Relaxed structures: YB2

The outermost plane of Y on both faces of a (11-20) film of YB2 was replaced by Al, Zr or Hf. The film has 18 atoms in its cell. They relaxed, at the in-plane lattice that an earlier step gave it.

A (11-20) film of YB2, about 10 Å thick, relaxed in PBEsol (VASP):
18
Lattice="3.8213 0 0 0 5.6707 0 0 0 21.1832" pbc="T T F"
Y 0 2.835 6.349
B 1.911 0.821 6.757
B 1.911 4.85 6.757
B 1.911 1.925 8.108
B 1.911 3.746 8.108
Y 0 0 8.183
Y 0 2.835 9.741
B 1.911 0.934 9.801
B 1.911 4.736 9.801
Y 0 0 11.442
B 1.911 1.901 11.382
B 1.911 3.77 11.382
Y 0 2.835 13
B 1.911 0.91 13.075
B 1.911 4.76 13.075
B 1.911 2.014 14.426
B 1.911 3.656 14.426
Y 0 0 14.834

A (11-20) film of YB2, about 10 Å thick, with Al for the outermost Y, relaxed in PBEsol (VASP):
18
Lattice="3.8213 0 0 0 5.6707 0 0 0 21.4864" pbc="T T F"
B 1.911 0.841 6.905
Al 0 2.835 6.899
B 1.911 4.829 6.905
Y 0 0 8.242
B 1.911 1.903 8.313
B 1.911 3.768 8.313
B 1.911 0.946 9.929
B 1.911 4.725 9.929
Y 0 2.835 9.962
Y 0 0 11.524
B 1.911 1.89 11.557
B 1.911 3.781 11.557
B 1.911 0.933 13.173
Y 0 2.835 13.244
B 1.911 4.738 13.173
Al 0 0 14.588
B 1.911 1.994 14.581
B 1.911 3.677 14.581

A (11-20) film of YB2, about 10 Å thick, with Zr for the outermost Y, relaxed in PBEsol (VASP):
18
Lattice="3.8213 0 0 0 5.6707 0 0 0 21.4864" pbc="T T F"
Zr 0 2.835 6.728
B 1.911 0.845 6.87
B 1.911 4.826 6.87
B 1.911 1.936 8.241
B 1.911 3.734 8.241
Y 0 0 8.293
Y 0 2.835 9.906
B 1.911 0.935 9.959
B 1.911 4.736 9.959
B 1.911 1.901 11.527
B 1.911 3.77 11.527
Y 0 0 11.581
B 1.911 0.899 13.245
Y 0 2.835 13.193
B 1.911 4.772 13.245
B 1.911 1.99 14.616
B 1.911 3.68 14.616
Zr 0 0 14.758

A (11-20) film of YB2, about 10 Å thick, with Hf for the outermost Y, relaxed in PBEsol (VASP):
18
Lattice="3.8213 0 0 0 5.6707 0 0 0 21.4864" pbc="T T F"
Hf 0 2.835 6.812
B 1.911 0.849 6.865
B 1.911 4.822 6.865
B 1.911 1.937 8.244
B 1.911 3.734 8.244
Y 0 0 8.278
Y 0 2.835 9.933
B 1.911 0.931 9.959
B 1.911 4.74 9.959
B 1.911 1.904 11.527
B 1.911 3.766 11.527
Y 0 0 11.554
B 1.911 0.898 13.243
Y 0 2.835 13.208
B 1.911 4.772 13.243
B 1.911 1.987 14.622
B 1.911 3.684 14.622
Hf 0 0 14.674
